Relaxed structures: Fe3Ni2

The amount of Co in Fe3Ni2 was varied, by putting it in place of one Fe atom (site 3 of 4) in cells of 20 and 10 atoms. In each cell the atoms and the lattice relaxed.

Co substituting for Fe (site 3 of 4) in Fe3Ni2 (P4/mmm), 8.33% Co, spin-polarized, relaxed in PBEsol (VASP):
{"group": "I4/mmm", "cell": {"a": 3.458, "c": 36.145}, "sites": [["Co", "2a", 0, 0, 0], ["Fe", "2b", 0, 0, 0.5], ["Fe", "4d", 0, 0.5, 0.25], ["Fe", "4e", 0, 0, 0.0984], ["Fe", "4e", 0, 0, 0.1968], ["Fe", "4e", 0, 0, 0.3032], ["Fe", "4e", 0, 0, 0.4017], ["Ni", "8g", 0, 0.5, 0.049], ["Ni", "8g", 0, 0.5, 0.1476]]}

Co substituting for Fe (site 3 of 4) in Fe3Ni2 (P4/mmm), 16.7% Co, spin-polarized, relaxed in PBEsol (VASP):
10
Lattice="2.4355 0 0 0 2.4355 0 0 0 18.1199" pbc="T T T"
Fe 1.218 1.218 0
Fe 0 0 1.929
Ni 1.218 1.218 3.715
Fe 0 0 5.498
Ni 1.218 1.218 7.307
Co 0 0 9.06
Ni 1.218 1.218 10.813
Fe 0 0 12.622
Ni 1.218 1.218 14.405
Fe 0 0 16.191
